Relaxed structures: In2S

In In2S, one In atom in 16 (3-fold site) was replaced by Cd, Tl or Pb. All runs used one cell of 24 atoms, in which the atoms and the lattice relaxed.

In2S (R-3m), relaxed in r2SCAN+SOC:
{"group": "R-3m", "cell": {"a": 3.927, "c": 33.89}, "sites": [["In", "6c", 0, 0, 0.135], ["In", "6c", 0, 0, 0.2992], ["S", "6c", 0, 0, 0.4222]]}

Cd substituting for In (3-fold site) in In2S (R-3m), 1 in 16, relaxed in r2SCAN:
{"group": "R3m", "cell": {"a": 7.858, "c": 33.898}, "sites": [["Cd", "3a", 0, 0, 0.6355], ["In", "3a", 0, 0, 0.2034], ["In", "3a", 0, 0, 0.3655], ["In", "3a", 0, 0, 0.7995], ["In", "9b", 0.0016, 0.5008, 0.6349], ["In", "9b", 0.0055, 0.5027, 0.2017], ["In", "9b", 0.0081, 0.5041, 0.7979], ["In", "9b", 0.0119, 0.5059, 0.364], ["S", "3a", 0, 0, 0.0756], ["S", "3a", 0, 0, 0.9205], ["S", "9b", 0.0008, 0.5004, 0.079], ["S", "9b", 0.0022, 0.5011, 0.9225]]}

Cd substituting for In (3-fold site) in In2S (R-3m), 1 in 16, relaxed in PBEsol:
{"group": "R3m", "cell": {"a": 7.676, "c": 33.906}, "sites": [["Cd", "3a", 0, 0, 0.6353], ["In", "3a", 0, 0, 0.2031], ["In", "3a", 0, 0, 0.3652], ["In", "3a", 0, 0, 0.7996], ["In", "9b", 0.0014, 0.5007, 0.635], ["In", "9b", 0.0054, 0.5027, 0.2013], ["In", "9b", 0.0076, 0.5038, 0.7982], ["In", "9b", 0.0109, 0.5054, 0.364], ["S", "3a", 0, 0, 0.0761], ["S", "3a", 0, 0, 0.9211], ["S", "9b", 0.0005, 0.5002, 0.9225], ["S", "9b", 0.0007, 0.5004, 0.0788]]}

Cd substituting for In (3-fold site) in In2S (R-3m), 1 in 16, relaxed in r2SCAN+SOC:
{"group": "R3m", "cell": {"a": 7.847, "c": 33.863}, "sites": [["Cd", "3a", 0, 0, 0.3645], ["In", "3a", 0, 0, 0.2004], ["In", "3a", 0, 0, 0.6346], ["In", "3a", 0, 0, 0.7966], ["In", "9b", 0.1674, 0.3347, 0.6983], ["In", "9b", 0.1692, 0.3383, 0.1318], ["In", "9b", 0.1706, 0.3412, 0.5353], ["In", "9b", 0.1725, 0.345, 0.9694], ["S", "3a", 0, 0, 0.0792], ["S", "3a", 0, 0, 0.9242], ["S", "9b", 0.167, 0.3339, 0.2545], ["S", "9b", 0.1679, 0.3357, 0.4108]]}

Tl substituting for In (3-fold site) in In2S (R-3m), 1 in 16, relaxed in r2SCAN:
{"group": "R3m", "cell": {"a": 7.941, "c": 33.93}, "sites": [["In", "3a", 0, 0, 0.1997], ["In", "3a", 0, 0, 0.3654], ["In", "3a", 0, 0, 0.799], ["In", "9b", 0.168, 0.3359, 0.5359], ["In", "9b", 0.1694, 0.3388, 0.9674], ["In", "9b", 0.1724, 0.3449, 0.7], ["In", "9b", 0.1727, 0.3455, 0.1334], ["S", "3a", 0, 0, 0.0793], ["S", "3a", 0, 0, 0.9227], ["S", "9b", 0.0009, 0.5004, 0.0778], ["S", "9b", 0.0136, 0.5068, 0.9179], ["Tl", "3a", 0, 0, 0.6367]]}

Tl substituting for In (3-fold site) in In2S (R-3m), 1 in 16, relaxed in PBEsol:
{"group": "R3m", "cell": {"a": 7.729, "c": 34.065}, "sites": [["In", "3a", 0, 0, 0.1996], ["In", "3a", 0, 0, 0.3653], ["In", "3a", 0, 0, 0.7986], ["In", "9b", 0.1697, 0.3393, 0.5354], ["In", "9b", 0.1703, 0.3406, 0.9674], ["In", "9b", 0.1726, 0.3453, 0.1333], ["In", "9b", 0.1732, 0.3463, 0.7], ["S", "3a", 0, 0, 0.082], ["S", "3a", 0, 0, 0.9231], ["S", "9b", 0.0012, 0.5006, 0.078], ["S", "9b", 0.0094, 0.5047, 0.9176], ["Tl", "3a", 0, 0, 0.6366]]}

Tl substituting for In (3-fold site) in In2S (R-3m), 1 in 16, relaxed in r2SCAN+SOC:
{"group": "R3m", "cell": {"a": 7.919, "c": 33.907}, "sites": [["In", "3a", 0, 0, 0.2], ["In", "3a", 0, 0, 0.3653], ["In", "3a", 0, 0, 0.7992], ["In", "9b", 0.1676, 0.3353, 0.5357], ["In", "9b", 0.1692, 0.3384, 0.9675], ["In", "9b", 0.172, 0.344, 0.1334], ["In", "9b", 0.1721, 0.3441, 0.6998], ["S", "3a", 0, 0, 0.0792], ["S", "3a", 0, 0, 0.9226], ["S", "9b", 0.0009, 0.5004, 0.0776], ["S", "9b", 0.0129, 0.5064, 0.9181], ["Tl", "3a", 0, 0, 0.6373]]}

Pb substituting for In (3-fold site) in In2S (R-3m), 1 in 16, relaxed in r2SCAN:
{"group": "R3m", "cell": {"a": 7.897, "c": 34.547}, "sites": [["In", "3a", 0, 0, 0.2012], ["In", "3a", 0, 0, 0.6334], ["In", "3a", 0, 0, 0.7986], ["In", "9b", 0.0012, 0.5006, 0.2004], ["In", "9b", 0.1684, 0.3367, 0.1314], ["In", "9b", 0.1686, 0.3372, 0.6997], ["In", "9b", 0.1698, 0.3395, 0.9661], ["Pb", "3a", 0, 0, 0.3646], ["S", "3a", 0, 0, 0.0831], ["S", "3a", 0, 0, 0.9268], ["S", "9b", 0.1692, 0.3383, 0.2523], ["S", "9b", 0.1727, 0.3454, 0.4142]]}

Pb substituting for In (3-fold site) in In2S (R-3m), 1 in 16, relaxed in PBEsol:
{"group": "R3m", "cell": {"a": 7.695, "c": 34.478}, "sites": [["In", "3a", 0, 0, 0.2007], ["In", "3a", 0, 0, 0.6338], ["In", "3a", 0, 0, 0.7997], ["In", "9b", 0.0008, 0.5004, 0.2003], ["In", "9b", 0.1672, 0.3345, 0.1321], ["In", "9b", 0.1679, 0.3358, 0.6994], ["In", "9b", 0.1683, 0.3366, 0.966], ["Pb", "3a", 0, 0, 0.3653], ["S", "3a", 0, 0, 0.0817], ["S", "3a", 0, 0, 0.9228], ["S", "9b", 0.1686, 0.3372, 0.2522], ["S", "9b", 0.1713, 0.3427, 0.4154]]}

Pb substituting for In (3-fold site) in In2S (R-3m), 1 in 16, relaxed in r2SCAN+SOC:
{"group": "R3m", "cell": {"a": 7.888, "c": 34.376}, "sites": [["In", "3a", 0, 0, 0.201], ["In", "3a", 0, 0, 0.6338], ["In", "3a", 0, 0, 0.7985], ["In", "9b", 0.003, 0.5015, 0.2001], ["In", "9b", 0.1672, 0.3344, 0.6997], ["In", "9b", 0.1679, 0.3358, 0.1312], ["In", "9b", 0.1679, 0.3358, 0.9663], ["Pb", "3a", 0, 0, 0.3624], ["S", "3a", 0, 0, 0.0819], ["S", "3a", 0, 0, 0.9252], ["S", "9b", 0.1685, 0.3369, 0.2534], ["S", "9b", 0.1738, 0.3476, 0.4151]]}
